Relaxed structures: Mg2AsO5

A uniaxial stress strained Mg2AsO5 along [010]. Positive strain is tensile. Indices refer to the conventional cell of the ordered crystal (Pnnm). The atoms and the rest of the lattice relaxed, so that the only stress is the imposed one.

Mg2AsO5 (Pnnm), relaxed in PBEsol (VASP):
{"group": "Pnnm", "cell": {"a": 8.228, "b": 8.389, "c": 6.139}, "sites": [["As", "4g", 0.2422, 0.7554, 0], ["Mg", "4e", 0, 0, 0.2451], ["Mg", "4g", 0.1301, 0.6452, 0.5], ["O", "4g", 0.1137, 0.4027, 0.5], ["O", "4g", 0.1441, 0.0843, 0.5], ["O", "4g", 0.1452, 0.0738, 0], ["O", "8h", 0.1223, 0.7742, 0.2264]]}

Mg2AsO5 (Pnnm), -1% uniaxial strain along [010], relaxed in PBEsol (VASP):
{"group": "Pnnm", "cell": {"a": 8.244, "b": 8.305, "c": 6.157}, "sites": [["As", "4g", 0.2417, 0.7541, 0], ["Mg", "4e", 0, 0, 0.2444], ["Mg", "4g", 0.1301, 0.6456, 0.5], ["O", "4g", 0.1139, 0.4021, 0.5], ["O", "4g", 0.1447, 0.0815, 0.5], ["O", "4g", 0.1447, 0.0757, 0], ["O", "8h", 0.1217, 0.7732, 0.2254]]}

Mg2AsO5 (Pnnm), -2% uniaxial strain along [010], relaxed in PBEsol (VASP):
{"group": "Pnnm", "cell": {"a": 8.221, "b": 8.262, "c": 6.176}, "sites": [["As", "4g", 0.2472, 0.7589, 0], ["Mg", "4e", 0, 0, 0.2437], ["Mg", "4g", 0.1462, 0.3698, 0], ["O", "4g", 0.0765, 0.1446, 0], ["O", "4g", 0.0788, 0.1452, 0.5], ["O", "4g", 0.0986, 0.614, 0], ["O", "8h", 0.228, 0.8789, 0.2244]]}

Mg2AsO5 (Pnnm), -3% uniaxial strain along [010], relaxed in PBEsol (VASP):
{"group": "Pnnm", "cell": {"a": 8.137, "b": 8.279, "c": 6.198}, "sites": [["As", "4g", 0.2486, 0.7595, 0], ["Mg", "4e", 0, 0, 0.243], ["Mg", "4g", 0.1469, 0.3697, 0], ["O", "4g", 0.0759, 0.1457, 0.5], ["O", "4g", 0.0773, 0.1444, 0], ["O", "4g", 0.0994, 0.6141, 0], ["O", "8h", 0.2294, 0.8796, 0.2233]]}

Mg2AsO5 (Pnnm), -3% uniaxial strain along [010], other dimensions held, relaxed in PBEsol (VASP):
{"group": "Pnnm", "cell": {"a": 8.137, "b": 8.228, "c": 6.139}, "sites": [["As", "4g", 0.2487, 0.7607, 0], ["Mg", "4e", 0, 0, 0.2442], ["Mg", "4g", 0.146, 0.3703, 0], ["O", "4g", 0.075, 0.1481, 0.5], ["O", "4g", 0.0773, 0.1446, 0], ["O", "4g", 0.0996, 0.6147, 0], ["O", "8h", 0.229, 0.8817, 0.2245]]}
